CsRbNa2Se2 (P4mm)

The starting structure is a calculated one from the Open Quantum Materials Database.

We optimised the atoms and lattice with plane-wave r2SCAN in VASP, keeping the symmetry. We then ran the hybrid HSE06 (VASP) on the result.

Computing times, on virtual CPUs of a shared Intel Xeon server
Method | k-points | One run
r2SCAN (VASP) | 5×5×3 | not given
rSCAN (GPAW) | 5×5×3 | 1.8 min on 2 CPUs
TASK (VASP) | 5×5×3 | not given
DSH (VASP) | 3×3×2 | not given
HSE06 (VASP) | 3×3×2 | not given
RPA@r2SCAN (VASP) | n/a | not given
One run is the wall time to compute the 6-atom cell from scratch, at fixed geometry with those k-points, plus any analysis of its bands, orbitals and charges, which differs between methods. One run of DSH (VASP) leaves out the run for its permittivity. The RPA's time for a cell covers about twenty starts of its program, on the primitive cell and several k-meshes, which count as one run.

For the thermal conductivity, force constants were fitted to randomly displaced supercells, with k-meshes of their own, for the phonons' Boltzmann equation with three-phonon, four-phonon and isotope scattering. The crystal is perfect, ordered and at its 0 K volume, and conduction and scattering by electrons are left out. With r2SCAN or PBEsol, half of about 90 measured crystals came within a fifth and nine in ten within a factor of 2, not counting the softest and most anharmonic, for which no value is given. Heat that tunnels between modes is added, by Wigner's formula. Where no program gave Born charges under r2SCAN, PBEsol's were used, which in eleven tests changed a value by up to 4%. A random alloy can conduct several times less than an ordered one, and tens of times less if its masses differ widely. A learned potential lacks long-range dipole forces, and is typically 10 to 25% from DFT.

The crystal is tetragonal (P4mm). Its primitive cell in JSON:
{"lattice_angstrom": [[4.9293, 0.0, 0.0], [0.0, 4.9293, 0.0], [0.0, 0.0, 8.0127]], "species": ["Na", "Na", "Se", "Se", "Rb", "Cs"], "fractional": [[0.5, 0.0, 0.6468], [0.0, 0.5, 0.6468], [0.0, 0.0, 0.4465], [0.5, 0.5, 0.8459], [0.5, 0.5, 0.3027], [0.0, 0.0, 0.9982]]}

At 0 K, PBEsol in the program VASP finds no imaginary vibration at the zone centre. The RPA's numerical error is about 5 meV per atom in a crystal with a clear gap and 15 in one without, or at times three times that, so it doesn't resolve smaller differences. In RPA@r2SCAN (VASP), at the r2SCAN geometry, this crystal's formation energy from the elements is −1.338 eV/atom.

Property | r2SCAN | HSE06
Band gap (eV) | 2.58 | 2.91
Formation energy (eV/atom) | −1.312 | n/a
Volume per atom (Å³) | 32.45 | n/a
Mean lattice thermal conductivity at 300 K (W/(m K)) | 1.06 | n/a

In r2SCAN the gap is indirect; the valence edge is mainly Se p; the conduction edge is mainly Se s and Na s. TASK in the program VASP disagrees on the band gap, giving 4.63 eV. The hybrid DSH in the program VASP disagrees on the band gap, giving 3.88 eV.